Relaxed structures: LaHfNbO6

In LaHfNbO6, every La atom was replaced by Al, Sc, Y or Lu. Each began in the structure of LaHfNbO6, and the atoms and the lattice relaxed within its symmetry.

LaHfNbO6 (P-31c), relaxed in vdW-DF3-opt1 (Quantum ESPRESSO):
{"group": "P-31c", "cell": {"a": 5.386, "c": 10.138}, "sites": [["Hf", "2c", "1/3", "2/3", 0.25], ["La", "2b", 0, 0, 0], ["Nb", "2d", "1/3", "2/3", 0.75], ["O", "12i", 0.0112, 0.3734, 0.6412]]}

AlHfNbO6 (P-31c), relaxed in PBEsol (our DFT code):
{"group": "P-31c", "cell": {"a": 5.127, "c": 8.533}, "sites": [["Al", "2b", 0, 0, 0], ["Hf", "2c", "1/3", "2/3", 0.25], ["Nb", "2d", "1/3", "2/3", 0.75], ["O", "12i", 0.0138, 0.3312, 0.6254]]}

ScHfNbO6 (P-31c), relaxed in PBEsol (our DFT code):
{"group": "P-31c", "cell": {"a": 5.249, "c": 8.999}, "sites": [["Hf", "2c", "1/3", "2/3", 0.25], ["Nb", "2d", "1/3", "2/3", 0.75], ["O", "12i", 0.0128, 0.3479, 0.6315], ["Sc", "2b", 0, 0, 0]]}

YHfNbO6 (P-31c), relaxed in PBEsol (our DFT code):
{"group": "P-31c", "cell": {"a": 5.319, "c": 9.539}, "sites": [["Hf", "2c", "1/3", "2/3", 0.25], ["Nb", "2d", "1/3", "2/3", 0.75], ["O", "12i", 0.0122, 0.3604, 0.6367], ["Y", "2b", 0, 0, 0]]}

YHfNbO6 (P-31c), relaxed in vdW-DF3-opt1 (Quantum ESPRESSO):
{"group": "P-31c", "cell": {"a": 5.334, "c": 9.513}, "sites": [["Hf", "2c", "1/3", "2/3", 0.25], ["Nb", "2d", "1/3", "2/3", 0.75], ["O", "12i", 0.0116, 0.3605, 0.6363], ["Y", "2b", 0, 0, 0]]}

LuHfNbO6 (P-31c), relaxed in PBEsol (our DFT code):
{"group": "P-31c", "cell": {"a": 5.3, "c": 9.361}, "sites": [["Hf", "2c", "1/3", "2/3", 0.25], ["Lu", "2b", 0, 0, 0], ["Nb", "2d", "1/3", "2/3", 0.75], ["O", "12i", 0.0123, 0.3565, 0.6351]]}

YHfNbO6 (P-31c), held on the lattice of LaHfNbO6, relaxed in r2SCAN (our DFT code):
{"group": "P-31c", "cell": {"a": 5.393, "c": 10.231}, "sites": [["Hf", "2c", "1/3", "2/3", 0.25], ["Nb", "2d", "1/3", "2/3", 0.75], ["O", "12i", 0.0126, 0.361, 0.6426], ["Y", "2b", 0, 0, 0]]}

YHfNbO6 (P-31c), held on the lattice of LaHfNbO6, relaxed in PBEsol (our DFT code):
{"group": "P-31c", "cell": {"a": 5.369, "c": 10.157}, "sites": [["Hf", "2c", "1/3", "2/3", 0.25], ["Nb", "2d", "1/3", "2/3", 0.75], ["O", "12i", 0.0127, 0.3598, 0.6419], ["Y", "2b", 0, 0, 0]]}
